AuCu5Al2 (I4/mmm)

This crystal was derived from AuCu5Ga2 (I4mm) by replacing Ga by Al.

Method
The DFT code relaxed the cell in r2SCAN, with the DFT code's soft PAW datasets, plane waves to 500 eV, Gaussian smearing of 0.1 eV. A copy was also relaxed with PBEsol.

Computing times, on virtual CPUs of a shared AMD EPYC server
Method | k-points | One run
r2SCAN | 10×10×10 | 68 s on 1 CPU
PBEsol | 10×10×10 | 53 s on 1 CPU
r2SCAN+SOC | 10×10×10 | 3 min on 16 CPUs
HSE06 | 8×8×8 | 55 s on 8 CPUs
One run is the wall time to compute the 8-atom cell from scratch, at fixed geometry with those k-points, plus any analysis of its bands, orbitals and charges, which differs between methods.

The resistivity is only the part that phonons cause in a perfect, ordered crystal, by the Boltzmann equation with harmonic phonons and no thermal expansion. In tests, half of 74 compounds measured 1.1 to 2 times r2SCAN's value, or 1.2 to 2.1 times PBEsol's, in part from their defects. A quarter measured more, carbides often several times as much, and a few about a third less than was computed. Spin-orbit coupling is left out, and can matter with Au: in tests with Ta, W, Re, Ir and Pt, leaving it out put the resistivity 4 to 36% low. The mean over directions is the inverse of the mean conductivity, and is near a polycrystal's value.

Structure
data_AuCu5Al2
_symmetry_space_group_name_H-M 'I4/mmm'
_symmetry_Int_Tables_number 139
_cell_length_a 5.288
_cell_length_b 5.288
_cell_length_c 7.412
_cell_angle_alpha 90
_cell_angle_beta 90
_cell_angle_gamma 90
loop_
_atom_site_label
_atom_site_fract_x
_atom_site_fract_y
_atom_site_fract_z
Cu1 0 0 0.5
Cu2 0.25 0.25 0.25
Al1 0 0.5 0
Au1 0 0 0

Properties
Formation energy (eV/atom): r2SCAN gives −0.183, PBEsol gives −0.195
Volume per atom (Å³): r2SCAN gives 12.95, PBEsol gives 12.82
Resistivity from phonons at 300 K (mean over directions), in μΩ cm: r2SCAN gives 5.50, PBEsol gives 5.55
Bulk modulus (GPa): PBEsol gives 154

It has no band gap in r2SCAN. It has none in HSE06 either.

Stability
At 0 K, r2SCAN finds no imaginary vibration in a supercell of 64 atoms.